Relaxed structures: BaSrZr2O6

Superlattices of BaSrZr2O6 and BaSrHf2O6 were built with (001) interfaces. Each has n planes of Zr and then n of Hf, and n was varied. Each stands free: its atoms and lattice relaxed, so the two kinds of layer share one in-plane lattice. The two pure crystals are given unstrained, in the same structure.

BaSrHfZrO6 (P4mm), 1 + 1 superlattice, unstable to distortion according to a learned potential, relaxed in PBE (VASP):
{"group": "P4mm", "cell": {"a": 4.187, "c": 8.376}, "sites": [["Ba", "1b", 0.5, 0.5, 0.4965], ["Hf", "1a", 0, 0, 0.2437], ["O", "1a", 0, 0, 0.495], ["O", "1a", 0, 0, 0.9985], ["O", "2c", 0, 0.5, 0.24], ["O", "2c", 0, 0.5, 0.7536], ["Sr", "1b", 0.5, 0.5, 0.9991], ["Zr", "1a", 0, 0, 0.7508]]}

BaSrHfZrO6 (P4/mmm), 2 + 2 superlattice, relaxed in PBE (VASP):
{"group": "P4/mmm", "cell": {"a": 4.187, "c": 16.753}, "sites": [["Ba", "1c", 0.5, 0.5, 0], ["Ba", "1d", 0.5, 0.5, 0.5], ["Hf", "2g", 0, 0, 0.126], ["O", "1a", 0, 0, 0], ["O", "1b", 0, 0, 0.5], ["O", "2g", 0, 0, 0.2484], ["O", "4i", 0, 0.5, 0.1276], ["O", "4i", 0, 0.5, 0.3708], ["Sr", "2h", 0.5, 0.5, 0.2486], ["Zr", "2g", 0, 0, 0.3725]]}
